Relaxed structures: Ni2CuGa

Shear strain was applied to Ni2CuGa between [110] and [001]. The strain is the decrease of the right angle between them, in hundredths of a radian. Only the atoms relaxed in the strained cells.

Ni2CuGa (P4/mmm), relaxed in optB88-vdW (VASP):
{"group": "P4/mmm", "cell": {"a": 3.71, "c": 3.407}, "sites": [["Cu", "1a", 0, 0, 0], ["Ga", "1c", 0.5, 0.5, 0], ["Ni", "2e", 0, 0.5, 0.5]]}

Ni2CuGa (P4/mmm), relaxed in OFR2 (VASP):
{"group": "P4/mmm", "cell": {"a": 3.646, "c": 3.371}, "sites": [["Cu", "1a", 0, 0, 0], ["Ga", "1c", 0.5, 0.5, 0], ["Ni", "2e", 0, 0.5, 0.5]]}

Ni2CuGa (P4/mmm), relaxed in r2SCAN+SOC (our DFT code):
{"group": "P4/mmm", "cell": {"a": 3.671, "c": 3.358}, "sites": [["Cu", "1a", 0, 0, 0], ["Ga", "1c", 0.5, 0.5, 0], ["Ni", "2e", 0, 0.5, 0.5]]}

Ni2CuGa (P4/mmm), relaxed in HSEsol (our DFT code):
{"group": "P4/mmm", "cell": {"a": 3.673, "c": 3.284}, "sites": [["Cu", "1a", 0, 0, 0], ["Ga", "1c", 0.5, 0.5, 0], ["Ni", "2e", 0, 0.5, 0.5]]}

Ni2CuGa (P4/mmm), +2.25% shear strain between [110] and [001], relaxed in r2SCAN (our DFT code):
{"group": "C2/m", "cell": {"a": 5.188, "b": 5.187, "c": 3.363, "beta": 91.29}, "sites": [["Cu", "2a", 0, 0, 0], ["Ga", "2b", 0, 0.5, 0], ["Ni", "4f", 0.25, 0.25, 0.5]]}

Ni2CuGa (P4/mmm), +2.25% shear strain between [110] and [001], relaxed in PBEsol (our DFT code):
{"group": "C2/m", "cell": {"a": 5.162, "b": 5.161, "c": 3.372, "beta": 91.29}, "sites": [["Cu", "2a", 0, 0, 0], ["Ga", "2b", 0, 0.5, 0], ["Ni", "4f", 0.25, 0.25, 0.5]]}

Ni2CuGa (P4/mmm), +2.25% shear strain between [110] and [001], relaxed in OFR2 (VASP):
{"group": "C2/m", "cell": {"a": 5.156, "b": 5.156, "c": 3.372, "beta": 91.29}, "sites": [["Cu", "2a", 0, 0, 0], ["Ga", "2b", 0, 0.5, 0], ["Ni", "4f", 0.25, 0.25, 0.5]]}

Ni2CuGa (P4/mmm), +2.25% shear strain between [110] and [001], relaxed in r2SCAN+SOC (our DFT code):
{"group": "C2/m", "cell": {"a": 5.191, "b": 5.191, "c": 3.359, "beta": 91.29}, "sites": [["Cu", "2a", 0, 0, 0], ["Ga", "2b", 0, 0.5, 0], ["Ni", "4f", 0.25, 0.25, 0.5]]}

Ni2CuGa (P4/mmm), +2.25% shear strain between [110] and [001], relaxed in HSE06 (our DFT code):
{"group": "C2/m", "cell": {"a": 5.26, "b": 5.26, "c": 3.316, "beta": 91.29}, "sites": [["Cu", "2a", 0, 0, 0], ["Ga", "2b", 0, 0.5, 0], ["Ni", "4f", 0.25, 0.25, 0.5]]}

Ni2CuGa (P4/mmm), +4.5% shear strain between [110] and [001], relaxed in r2SCAN (our DFT code):
{"group": "C2/m", "cell": {"a": 5.189, "b": 5.187, "c": 3.364, "beta": 92.58}, "sites": [["Cu", "2a", 0, 0, 0], ["Ga", "2b", 0, 0.5, 0], ["Ni", "4f", 0.25, 0.25, 0.5]]}

Ni2CuGa (P4/mmm), +4.5% shear strain between [110] and [001], relaxed in PBEsol (our DFT code):
{"group": "C2/m", "cell": {"a": 5.163, "b": 5.161, "c": 3.373, "beta": 92.58}, "sites": [["Cu", "2a", 0, 0, 0], ["Ga", "2b", 0, 0.5, 0], ["Ni", "4f", 0.25, 0.25, 0.5]]}

Ni2CuGa (P4/mmm), +4.5% shear strain between [110] and [001], relaxed in OFR2 (VASP):
{"group": "C2/m", "cell": {"a": 5.157, "b": 5.156, "c": 3.372, "beta": 92.58}, "sites": [["Cu", "2a", 0, 0, 0], ["Ga", "2b", 0, 0.5, 0], ["Ni", "4f", 0.25, 0.25, 0.5]]}

Ni2CuGa (P4/mmm), +4.5% shear strain between [110] and [001], relaxed in r2SCAN+SOC (our DFT code):
{"group": "C2/m", "cell": {"a": 5.192, "b": 5.191, "c": 3.36, "beta": 92.58}, "sites": [["Cu", "2a", 0, 0, 0], ["Ga", "2b", 0, 0.5, 0], ["Ni", "4f", 0.25, 0.25, 0.5]]}

Ni2CuGa (P4/mmm), +4.5% shear strain between [110] and [001], relaxed in HSE06 (our DFT code):
{"group": "C2/m", "cell": {"a": 5.261, "b": 5.26, "c": 3.316, "beta": 92.58}, "sites": [["Cu", "2a", 0, 0, 0], ["Ga", "2b", 0, 0.5, 0], ["Ni", "4f", 0.25, 0.25, 0.5]]}

Ni2CuGa (P4/mmm), +6.75% shear strain between [110] and [001], relaxed in r2SCAN (our DFT code):
{"group": "C2/m", "cell": {"a": 5.19, "b": 5.187, "c": 3.365, "beta": 93.87}, "sites": [["Cu", "2a", 0, 0, 0], ["Ga", "2b", 0, 0.5, 0], ["Ni", "4f", 0.25, 0.25, 0.5]]}

Ni2CuGa (P4/mmm), +6.75% shear strain between [110] and [001], relaxed in PBEsol (our DFT code):
{"group": "C2/m", "cell": {"a": 5.164, "b": 5.161, "c": 3.374, "beta": 93.87}, "sites": [["Cu", "2a", 0, 0, 0], ["Ga", "2b", 0, 0.5, 0], ["Ni", "4f", 0.25, 0.25, 0.5]]}

Ni2CuGa (P4/mmm), +6.75% shear strain between [110] and [001], relaxed in optB88-vdW (VASP):
{"group": "C2/m", "cell": {"a": 5.25, "b": 5.247, "c": 3.409, "beta": 93.87}, "sites": [["Cu", "2a", 0, 0, 0], ["Ga", "2b", 0, 0.5, 0], ["Ni", "4f", 0.25, 0.25, 0.5]]}

Ni2CuGa (P4/mmm), +6.75% shear strain between [110] and [001], relaxed in OFR2 (VASP):
{"group": "C2/m", "cell": {"a": 5.159, "b": 5.156, "c": 3.373, "beta": 93.87}, "sites": [["Cu", "2a", 0, 0, 0], ["Ga", "2b", 0, 0.5, 0], ["Ni", "4f", 0.25, 0.25, 0.5]]}

Ni2CuGa (P4/mmm), +6.75% shear strain between [110] and [001], relaxed in r2SCAN+SOC (our DFT code):
{"group": "C2/m", "cell": {"a": 5.194, "b": 5.191, "c": 3.361, "beta": 93.87}, "sites": [["Cu", "2a", 0, 0, 0], ["Ga", "2b", 0, 0.5, 0], ["Ni", "4f", 0.25, 0.25, 0.5]]}

Ni2CuGa (P4/mmm), +6.75% shear strain between [110] and [001], relaxed in HSEsol (our DFT code):
{"group": "C2/m", "cell": {"a": 5.197, "b": 5.194, "c": 3.286, "beta": 93.87}, "sites": [["Cu", "2a", 0, 0, 0], ["Ga", "2b", 0, 0.5, 0], ["Ni", "4f", 0.25, 0.25, 0.5]]}

Ni2CuGa (P4/mmm), +6.75% shear strain between [110] and [001], relaxed in HSE06 (our DFT code):
{"group": "C2/m", "cell": {"a": 5.263, "b": 5.26, "c": 3.318, "beta": 93.87}, "sites": [["Cu", "2a", 0, 0, 0], ["Ga", "2b", 0, 0.5, 0], ["Ni", "4f", 0.25, 0.25, 0.5]]}
